Relaxed structures: CdSe

Biaxial strain was applied to CdSe in the (10-10) plane. Positive strain is tensile. The atoms and the rest of the lattice relaxed, so that the only stress is the imposed one.

CdSe (P63mc), relaxed in BEEF-vdW (VASP):
{"group": "P6_3mc", "cell": {"a": 4.421, "c": 7.231}, "sites": [["Cd", "2b", "1/3", "2/3", 0.0008], ["Se", "2b", "1/3", "2/3", 0.376]]}

CdSe (P63mc), -1% biaxial strain in the (10-10) plane, relaxed in r2SCAN (our DFT code):
{"group": "Cmc2_1", "cell": {"a": 4.297, "b": 7.602, "c": 7.007}, "sites": [["Cd", "4a", 0, 0.3327, 0.0007], ["Se", "4a", 0, 0.337, 0.6225]]}

CdSe (P63mc), -1% biaxial strain in the (10-10) plane, relaxed in PBEsol (VASP):
{"group": "Cmc2_1", "cell": {"a": 4.265, "b": 7.547, "c": 6.96}, "sites": [["Cd", "4a", 0, 0.3325, 0.0006], ["Se", "4a", 0, 0.3372, 0.6226]]}

CdSe (P63mc), -1% biaxial strain in the (10-10) plane, relaxed in BEEF-vdW (VASP):
{"group": "Cmc2_1", "cell": {"a": 4.377, "b": 7.739, "c": 7.158}, "sites": [["Cd", "4a", 0, 0.3325, 0.0002], ["Se", "4a", 0, 0.3369, 0.623]]}

CdSe (P63mc), -1% biaxial strain in the (10-10) plane, relaxed in PBEsol+D3(BJ) (Quantum ESPRESSO):
{"group": "Cmc2_1", "cell": {"a": 4.218, "b": 7.471, "c": 6.893}, "sites": [["Cd", "4a", 0, 0.332, 0.0006], ["Se", "4a", 0, 0.338, 0.6226]]}

CdSe (P63mc), -0.5% biaxial strain in the (10-10) plane, relaxed in r2SCAN (our DFT code):
{"group": "Cmc2_1", "cell": {"a": 4.319, "b": 7.56, "c": 7.043}, "sites": [["Cd", "4a", 0, 0.333, 0.0001], ["Se", "4a", 0, 0.3352, 0.6231]]}

CdSe (P63mc), -0.5% biaxial strain in the (10-10) plane, relaxed in PBEsol (VASP):
{"group": "Cmc2_1", "cell": {"a": 4.287, "b": 7.504, "c": 6.995}, "sites": [["Cd", "4a", 0, 0.333, 0], ["Se", "4a", 0, 0.3352, 0.6232]]}

CdSe (P63mc), -0.5% biaxial strain in the (10-10) plane, relaxed in BEEF-vdW (VASP):
{"group": "Cmc2_1", "cell": {"a": 4.399, "b": 7.698, "c": 7.194}, "sites": [["Cd", "4a", 0, 0.333, 0.9997], ["Se", "4a", 0, 0.3351, 0.6235]]}

CdSe (P63mc), -0.5% biaxial strain in the (10-10) plane, relaxed in PBEsol+D3(BJ) (Quantum ESPRESSO):
{"group": "Cmc2_1", "cell": {"a": 4.24, "b": 7.426, "c": 6.928}, "sites": [["Cd", "4a", 0, 0.3327, 0.9999], ["Se", "4a", 0, 0.3356, 0.6233]]}

CdSe (P63mc), +0.5% biaxial strain in the (10-10) plane, relaxed in r2SCAN (our DFT code):
{"group": "Cmc2_1", "cell": {"a": 4.362, "b": 7.475, "c": 7.113}, "sites": [["Cd", "4a", 0, 0.3336, 0.501], ["Se", "4a", 0, 0.3315, 0.8758]]}

CdSe (P63mc), +0.5% biaxial strain in the (10-10) plane, relaxed in PBEsol (VASP):
{"group": "Cmc2_1", "cell": {"a": 4.33, "b": 7.42, "c": 7.066}, "sites": [["Cd", "4a", 0, 0.3337, 0.5011], ["Se", "4a", 0, 0.3315, 0.8757]]}

CdSe (P63mc), +0.5% biaxial strain in the (10-10) plane, relaxed in BEEF-vdW (VASP):
{"group": "Cmc2_1", "cell": {"a": 4.443, "b": 7.618, "c": 7.266}, "sites": [["Cd", "4a", 0, 0.3337, 0.5013], ["Se", "4a", 0, 0.3316, 0.8755]]}

CdSe (P63mc), +0.5% biaxial strain in the (10-10) plane, relaxed in PBEsol+D3(BJ) (Quantum ESPRESSO):
{"group": "Cmc2_1", "cell": {"a": 4.282, "b": 7.335, "c": 6.998}, "sites": [["Cd", "4a", 0, 0.3339, 0.5014], ["Se", "4a", 0, 0.3311, 0.8754]]}

CdSe (P63mc), +1% biaxial strain in the (10-10) plane, relaxed in r2SCAN (our DFT code):
{"group": "Cmc2_1", "cell": {"a": 4.384, "b": 7.434, "c": 7.149}, "sites": [["Cd", "4a", 0, 0.3339, 0.5016], ["Se", "4a", 0, 0.3297, 0.8752]]}

CdSe (P63mc), +1% biaxial strain in the (10-10) plane, relaxed in PBEsol (VASP):
{"group": "Cmc2_1", "cell": {"a": 4.351, "b": 7.378, "c": 7.101}, "sites": [["Cd", "4a", 0, 0.3341, 0.9983], ["Se", "4a", 0, 0.3296, 0.6249]]}

CdSe (P63mc), +1% biaxial strain in the (10-10) plane, relaxed in BEEF-vdW (VASP):
{"group": "Cmc2_1", "cell": {"a": 4.465, "b": 7.578, "c": 7.303}, "sites": [["Cd", "4a", 0, 0.3341, 0.5018], ["Se", "4a", 0, 0.3298, 0.875]]}

CdSe (P63mc), +1% biaxial strain in the (10-10) plane, relaxed in PBEsol+D3(BJ) (Quantum ESPRESSO):
{"group": "Cmc2_1", "cell": {"a": 4.304, "b": 7.29, "c": 7.032}, "sites": [["Cd", "4a", 0, 0.3344, 0.502], ["Se", "4a", 0, 0.3289, 0.8748]]}

CdSe (P63mc), +1% biaxial strain in the (10-10) plane, other dimensions held, relaxed in r2SCAN (our DFT code):
{"group": "Cmc2_1", "cell": {"a": 4.384, "b": 7.518, "c": 7.149}, "sites": [["Cd", "4a", 0, 0.3336, 0.5009], ["Se", "4a", 0, 0.3317, 0.8759]]}

CdSe (P63mc), +1% biaxial strain in the (10-10) plane, other dimensions held, relaxed in PBEsol (VASP):
{"group": "Cmc2_1", "cell": {"a": 4.351, "b": 7.462, "c": 7.101}, "sites": [["Cd", "4a", 0, 0.3336, 0.999], ["Se", "4a", 0, 0.3317, 0.6242]]}

CdSe (P63mc), +1% biaxial strain in the (10-10) plane, other dimensions held, relaxed in BEEF-vdW (VASP):
{"group": "Cmc2_1", "cell": {"a": 4.465, "b": 7.658, "c": 7.303}, "sites": [["Cd", "4a", 0, 0.3336, 0.5013], ["Se", "4a", 0, 0.3317, 0.8755]]}

CdSe (P63mc), +1% biaxial strain in the (10-10) plane, other dimensions held, relaxed in PBEsol+D3(BJ) (Quantum ESPRESSO):
{"group": "Cmc2_1", "cell": {"a": 4.304, "b": 7.38, "c": 7.032}, "sites": [["Cd", "4a", 0, 0.3337, 0.5013], ["Se", "4a", 0, 0.3315, 0.8755]]}
